Relaxed structures: FeNiGa2

In FeNiGa2, one Fe atom in 8 was replaced by Zn or Ru. All runs used one cell of 32 atoms, in which the atoms and the lattice relaxed.

Zn substituting for Fe in FeNiGa2 (P4/mmm), 1 in 8, spin-polarized, relaxed in r2SCAN:
{"group": "I4/mmm", "cell": {"a": 8.36, "c": 11.362}, "sites": [["Fe", "2b", 0, 0, 0.5], ["Fe", "4c", 0, 0.5, 0], ["Fe", "4d", 0, 0.5, 0.25], ["Fe", "4e", 0, 0, 0.2348], ["Ga", "16n", 0, 0.2423, 0.3731], ["Ga", "16n", 0, 0.256, 0.1268], ["Ni", "8f", 0.25, 0.25, 0.25], ["Ni", "8h", 0.2484, 0.2484, 0.5], ["Zn", "2a", 0, 0, 0]]}

Zn substituting for Fe in FeNiGa2 (P4/mmm), 1 in 8, spin-polarized, relaxed in PBEsol (doubtful):
{"group": "I4/mmm", "cell": {"a": 8.165, "c": 11.524}, "sites": [["Fe", "2b", 0, 0, 0.5], ["Fe", "4c", 0, 0.5, 0], ["Fe", "4d", 0, 0.5, 0.25], ["Fe", "4e", 0, 0, 0.2422], ["Ga", "16n", 0, 0.2475, 0.3753], ["Ga", "16n", 0, 0.2589, 0.1279], ["Ni", "8f", 0.25, 0.25, 0.25], ["Ni", "8h", 0.25, 0.25, 0.5], ["Zn", "2a", 0, 0, 0]]}

Zn substituting for Fe in FeNiGa2 (P4/mmm), 1 in 8, spin-polarized, relaxed in r2SCAN+rVV10:
{"group": "I4/mmm", "cell": {"a": 8.322, "c": 11.333}, "sites": [["Fe", "2b", 0, 0, 0.5], ["Fe", "4c", 0, 0.5, 0], ["Fe", "4d", 0, 0.5, 0.25], ["Fe", "4e", 0, 0, 0.2357], ["Ga", "16n", 0, 0.2425, 0.3732], ["Ga", "16n", 0, 0.256, 0.1269], ["Ni", "8f", 0.25, 0.25, 0.25], ["Ni", "8h", 0.2487, 0.2487, 0.5], ["Zn", "2a", 0, 0, 0]]}

Ru substituting for Fe in FeNiGa2 (P4/mmm), 1 in 8, spin-polarized, relaxed in r2SCAN:
{"group": "I4/mmm", "cell": {"a": 8.385, "c": 11.281}, "sites": [["Fe", "2b", 0, 0, 0.5], ["Fe", "4c", 0, 0.5, 0], ["Fe", "4d", 0, 0.5, 0.25], ["Fe", "4e", 0, 0, 0.263], ["Ga", "16n", 0, 0.2486, 0.1288], ["Ga", "16n", 0, 0.2528, 0.3764], ["Ni", "8f", 0.25, 0.25, 0.25], ["Ni", "8h", 0.2459, 0.2459, 0], ["Ru", "2a", 0, 0, 0]]}

Ru substituting for Fe in FeNiGa2 (P4/mmm), 1 in 8, spin-polarized, relaxed in PBEsol (doubtful):
{"group": "I4/mmm", "cell": {"a": 8.075, "c": 11.696}, "sites": [["Fe", "2b", 0, 0, 0.5], ["Fe", "4c", 0, 0.5, 0], ["Fe", "4d", 0, 0.5, 0.25], ["Fe", "4e", 0, 0, 0.2516], ["Ga", "16n", 0, 0.2497, 0.3755], ["Ga", "16n", 0, 0.2536, 0.1278], ["Ni", "8f", 0.25, 0.25, 0.25], ["Ni", "8h", 0.2492, 0.2492, 0], ["Ru", "2a", 0, 0, 0]]}

Ru substituting for Fe in FeNiGa2 (P4/mmm), 1 in 8, spin-polarized, relaxed in r2SCAN+rVV10:
{"group": "I4/mmm", "cell": {"a": 8.347, "c": 11.254}, "sites": [["Fe", "2b", 0, 0, 0.5], ["Fe", "4c", 0, 0.5, 0], ["Fe", "4d", 0, 0.5, 0.25], ["Fe", "4e", 0, 0, 0.2627], ["Ga", "16n", 0, 0.2489, 0.1289], ["Ga", "16n", 0, 0.2528, 0.3764], ["Ni", "8f", 0.25, 0.25, 0.25], ["Ni", "8h", 0.246, 0.246, 0], ["Ru", "2a", 0, 0, 0]]}
